Crystal record: Fe2MnAs2O10 (Fddd)

The starting structure is that of CdV2P2O10 (Fdd2), with V replaced by Fe, Cd replaced by Mn, and P replaced by As.

Method
VASP relaxed the atoms and the lattice in PBE+U, with PBE PAW potentials (O, Mn_pv, Fe_pv, As), a 520 eV cutoff, Gaussian smearing of 0.05 eV, U = 3.9 eV on Mn d, U = 5.3 eV on Fe d and 4×4×4 k-points along the computed cell's own vectors. r2SCAN was run once at that geometry, with no U, from the same starting spins. The spins are collinear and spin–orbit coupling is left out, so no moment has an orbital part. An atom's moment is the part within a sphere round it, so the atoms' moments needn't add up to the cell's. In a test, such moments on V to Ni lay typically 0.2 to 0.4 μB from measured ordered moments. In a test, a search of spin orders like the one below ended with antiparallel spins for three in four known antiferromagnets, and with parallel ones for seven in eight ferromagnets.

Computing times, on virtual CPUs of a shared server
Method | k-points | Work | Runs | Total CPU time
PBE+U (VASP) | 4×4×4 | 1 cell of 30 atoms, relaxed | 6 | 7.2 h
r2SCAN (VASP) | 4×4×4 | 1 cell of 30 atoms, fixed geometry | 1 | 2 h
A total includes any relaxation, mostly from another method's geometry, and further runs for band edges, spin states, other properties or references, whose cells and meshes can differ.

In a metal, r2SCAN tends to overstate moments. The PBE+U formation energy is against the pure elements, each relaxed by the same method but with no U on Mn or Fe. It includes the fitted corrections of Wang et al. (2021) that the Materials Project uses: −0.687 eV for each O, −1.668 eV for each Mn and −2.256 eV for each Fe. In a test on known compounds, such values lay typically 0.05 eV per atom from measured enthalpies, and over 0.18 in one case of ten. It doesn't show whether the crystal is stable against other compounds.

Structure
The crystal is orthorhombic (Fddd). Its 30-atom cell in JSON:
{"lattice_angstrom": [[0.0, 8.7401, 3.6547], [5.6367, 0.0, 3.6547], [5.6367, 8.7401, 0.0]], "species": ["O", "O", "O", "O", "O", "O", "O", "O", "O", "O", "O", "O", "O", "O", "O", "O", "O", "O", "O", "O", "Mn", "Mn", "Fe", "Fe", "Fe", "Fe", "As", "As", "As", "As"], "fractional": [[0.5718, 0.3551, 0.8889], [0.6646, 0.8813, 0.3747], [0.1706, 0.8753, 0.3687], [0.3359, 0.0219, 0.9663], [0.9527, 0.6624, 0.3495], [0.2837, 0.5741, 0.9141], [0.6592, 0.8273, 0.6727], [0.3611, 0.0658, 0.6782], [0.8273, 0.6592, 0.8408], [0.0219, 0.3359, 0.6759], [0.5741, 0.2837, 0.2281], [0.5773, 0.4092, 0.5908], [0.3551, 0.5718, 0.1842], [0.0658, 0.3611, 0.8949], [0.2145, 0.9005, 0.5876], [0.4092, 0.5773, 0.4227], [0.8813, 0.6646, 0.0794], [0.6624, 0.9527, 0.0355], [0.8753, 0.1706, 0.5854], [0.9005, 0.2145, 0.2973], [0.9932, 0.9932, 0.0068], [0.2432, 0.2432, 0.2568], [0.6182, 0.1182, 0.6318], [0.6182, 0.6182, 0.1318], [0.1182, 0.6182, 0.6318], [0.6182, 0.6182, 0.6318], [0.7825, 0.2039, 0.7961], [0.0325, 0.4539, 0.0461], [0.2039, 0.7825, 0.2175], [0.4539, 0.0325, 0.4675]]}

Spin moments in μB, in the same order of atoms:
PBE+U: 0.03 0.03 0.03 0.04 0.04 0.04 −0.04 0.03 −0.04 0.04 0.04 −0.04 0.03 0.03 0.04 −0.04 0.03 0.04 0.03 0.04 4.62 4.62 3.91 3.91 3.91 3.91 0.02 0.02 0.02 0.02
r2SCAN: 0.06 0.06 0.06 0.08 0.08 0.08 0.19 0.06 0.19 0.08 0.08 0.19 0.06 0.06 0.08 0.19 0.06 0.08 0.06 0.08 4.52 4.52 3.49 3.49 3.49 3.49 0.02 0.02 0.02 0.02

Results
Property | Method and value
Net spin moment of the 30-atom cell | PBE+U gives 26.00 μB, r2SCAN gives 26.01 μB
Formation energy | PBE+U gives −1.525 eV/atom
Volume | PBE+U gives 12.00 Å³ per atom

In PBE+U the state given has parallel spins, and no gap or one of under 0.1 eV. Its spins started with sizes of 5 μB on Mn and 5 μB on Fe. The crystal was first relaxed from a start with parallel spins, and two other patterns of signs were then tried at that geometry. The first state is the one given. The nearest other had antiparallel spins that don't cancel, with a net moment of 16.09 μB for this cell, and lay 2 meV per atom of Fe or Mn above it. So small a difference leaves the true order open. The relaxation kept the symmetry of the atoms and their starting spins. Any distortions of under 0.02 Å were then averaged out. The crystal started in the space group Fdd2 and ended in Fddd.